Relaxed structures: Ti3TaCo8

In Ti3TaCo8, one Ti atom in 6 (next to 12 Co, 2 Ta and 2 Ti) was replaced by Zr, Mo or Hf. All runs used one cell of 24 atoms, in which the atoms and the lattice relaxed.

Ti3TaCo8 (P-4m2), spin-polarized, relaxed in r2SCAN (doubtful):
{"group": "P-4m2", "cell": {"a": 4.729, "c": 6.719}, "sites": [["Co", "4j", 0, 0.2496, 0.3744], ["Co", "4k", 0.2497, 0.5, 0.1243], ["Ta", "1c", 0.5, 0.5, 0.5], ["Ti", "1a", 0, 0, 0], ["Ti", "2g", 0, 0.5, 0.7541]]}

Zr substituting for Ti (next to 12 Co, 2 Ta and 2 Ti) in Ti3TaCo8 (P-4m2), 1 in 6, spin-polarized, relaxed in PBEsol:
{"group": "Fmm2", "cell": {"a": 9.337, "b": 9.352, "c": 13.219}, "sites": [["Co", "8c", 0, 0.1255, 0.1867], ["Co", "8c", 0, 0.1271, 0.6859], ["Co", "8d", 0.1256, 0, 0.5628], ["Co", "8d", 0.1262, 0, 0.0632], ["Co", "16e", 0.1258, 0.2463, 0.3118], ["Co", "16e", 0.2474, 0.1261, 0.4389], ["Ta", "8c", 0, 0.2446, 0.5028], ["Ti", "4a", 0, 0, 0.3723], ["Ti", "8b", 0.25, 0.25, 0.1284], ["Ti", "8d", 0.2434, 0, 0.2469], ["Zr", "4a", 0, 0, 0.8714]]}

Zr substituting for Ti (next to 12 Co, 2 Ta and 2 Ti) in Ti3TaCo8 (P-4m2), 1 in 6, spin-polarized, relaxed in r2SCAN (doubtful):
{"group": "Fmm2", "cell": {"a": 9.505, "b": 9.51, "c": 13.52}, "sites": [["Co", "8c", 0, 0.1247, 0.1869], ["Co", "8c", 0, 0.1262, 0.6868], ["Co", "8d", 0.1254, 0, 0.5638], ["Co", "8d", 0.1261, 0, 0.0635], ["Co", "16e", 0.1258, 0.2474, 0.3113], ["Co", "16e", 0.2475, 0.1256, 0.4381], ["Ta", "8c", 0, 0.2432, 0.5032], ["Ti", "4a", 0, 0, 0.3731], ["Ti", "8b", 0.25, 0.25, 0.1272], ["Ti", "8d", 0.2435, 0, 0.2466], ["Zr", "4a", 0, 0, 0.8731]]}

Mo substituting for Ti (next to 12 Co, 2 Ta and 2 Ti) in Ti3TaCo8 (P-4m2), 1 in 6, spin-polarized, relaxed in PBEsol:
{"group": "Fmm2", "cell": {"a": 9.298, "b": 9.301, "c": 13.154}, "sites": [["Co", "8c", 0, 0.1245, 0.9378], ["Co", "8c", 0, 0.125, 0.4378], ["Co", "8d", 0.1246, 0, 0.3125], ["Co", "8d", 0.1249, 0, 0.8126], ["Co", "16e", 0.1247, 0.2495, 0.0624], ["Co", "16e", 0.2495, 0.1248, 0.6875], ["Mo", "4a", 0, 0, 0.627], ["Ta", "8d", 0.2472, 0, 0.5012], ["Ti", "4a", 0, 0, 0.1285], ["Ti", "8b", 0.25, 0.25, 0.3721], ["Ti", "8c", 0, 0.2461, 0.7485]]}

Mo substituting for Ti (next to 12 Co, 2 Ta and 2 Ti) in Ti3TaCo8 (P-4m2), 1 in 6, spin-polarized, relaxed in r2SCAN (doubtful):
{"group": "Fmm2", "cell": {"a": 9.463, "b": 9.477, "c": 13.416}, "sites": [["Co", "8c", 0, 0.1244, 0.9379], ["Co", "8c", 0, 0.1268, 0.4355], ["Co", "8d", 0.1246, 0, 0.3118], ["Co", "8d", 0.1259, 0, 0.8139], ["Co", "16e", 0.125, 0.2481, 0.0623], ["Co", "16e", 0.2491, 0.1256, 0.1884], ["Mo", "4a", 0, 0, 0.6242], ["Ta", "8d", 0.2433, 0, 0.504], ["Ti", "4a", 0, 0, 0.1276], ["Ti", "8b", 0.25, 0.25, 0.3731], ["Ti", "8c", 0, 0.2413, 0.7465]]}

Hf substituting for Ti (next to 12 Co, 2 Ta and 2 Ti) in Ti3TaCo8 (P-4m2), 1 in 6, spin-polarized, relaxed in PBEsol:
{"group": "Fmm2", "cell": {"a": 9.332, "b": 9.345, "c": 13.21}, "sites": [["Co", "8c", 0, 0.1255, 0.1867], ["Co", "8c", 0, 0.1267, 0.6864], ["Co", "8d", 0.1256, 0, 0.5628], ["Co", "8d", 0.1259, 0, 0.0628], ["Co", "16e", 0.1255, 0.2472, 0.312], ["Co", "16e", 0.248, 0.1258, 0.4386], ["Hf", "4a", 0, 0, 0.8719], ["Ta", "8c", 0, 0.2444, 0.5026], ["Ti", "4a", 0, 0, 0.372], ["Ti", "8b", 0.25, 0.25, 0.1284], ["Ti", "8d", 0.2438, 0, 0.2471]]}

Hf substituting for Ti (next to 12 Co, 2 Ta and 2 Ti) in Ti3TaCo8 (P-4m2), 1 in 6, spin-polarized, relaxed in r2SCAN (doubtful):
{"group": "Fmm2", "cell": {"a": 9.495, "b": 9.501, "c": 13.498}, "sites": [["Co", "8c", 0, 0.1248, 0.187], ["Co", "8c", 0, 0.1258, 0.6873], ["Co", "8d", 0.1254, 0, 0.5636], ["Co", "8d", 0.1258, 0, 0.0632], ["Co", "16e", 0.1256, 0.2481, 0.3116], ["Co", "16e", 0.2483, 0.1254, 0.4379], ["Hf", "4a", 0, 0, 0.8734], ["Ta", "8c", 0, 0.2436, 0.5027], ["Ti", "4a", 0, 0, 0.373], ["Ti", "8b", 0.25, 0.25, 0.1272], ["Ti", "8d", 0.2442, 0, 0.2468]]}
